HfWO5 (C2/m)

This crystal was modelled from HfWO5 (Pm; itself made from Ta2O5 by substitution) by rearranging the Hf and W atoms into a pattern of space group Cm.

Structure relaxed by PBEsol in the program VASP. Also run on that structure: r2SCAN (VASP). Relaxed separately: the machine-learned potential PET-OMat-S.

Computing times, on virtual CPUs of a shared server
Method | k-points | One run
PBEsol (VASP) | 6×6×5 | 3.4 min on 6 CPUs
r2SCAN (VASP) | 6×6×5 | 4 min on 16 CPUs
PET-OMat-S | n/a | under 1 s on 1 CPU
One run is the wall time to compute the 14-atom cell from scratch, at fixed geometry with those k-points, plus any analysis of its bands, orbitals and charges, which differs between methods.

Spin-orbit coupling is left out of the properties listed below, though the crystal holds W.

The crystal is monoclinic (C2/m). Its primitive cell in fractional coordinates:
a, b, c = 5.479, 5.479, 6.833 Å; α, β, γ = 101.6°, 101.6°, 90.4°
O 0.1877 0.6659 0.1982
O 0.6659 0.1877 0.1982
O 0.3123 0.8341 0.8018
O 0.8341 0.3123 0.8018
O 0.6486 0.6486 0.1283
O 0.1676 0.1676 0.132
O 0.3324 0.3324 0.868
O 0.8514 0.8514 0.8717
O 0.0043 0.0043 0.5129
O 0.4957 0.4957 0.4871
Hf 0.9268 0.9268 0.2026
Hf 0.5732 0.5732 0.7974
W 0.4268 0.4268 0.2101
W 0.0732 0.0732 0.7899

Hf has 6 O at 2.03 to 2.17 Å; W has 6 O at 1.81 to 2.24 Å.

Property | Method and value
Band gap (eV) | PBEsol gives 2.09, r2SCAN gives 2.47
Formation energy (eV/atom) | PBEsol gives −2.781
Volume per atom (Å³) | PBEsol gives 14.04, PET-OMat-S gives 14.52
Bulk modulus (GPa) | PET-OMat-S gives 190

In PBEsol the gap is direct in this ordered cell; the valence edge is mainly O p; the conduction edge is mainly W d and Hf d.

At 0 K, PET-OMat-S finds no imaginary vibration at the zone centre.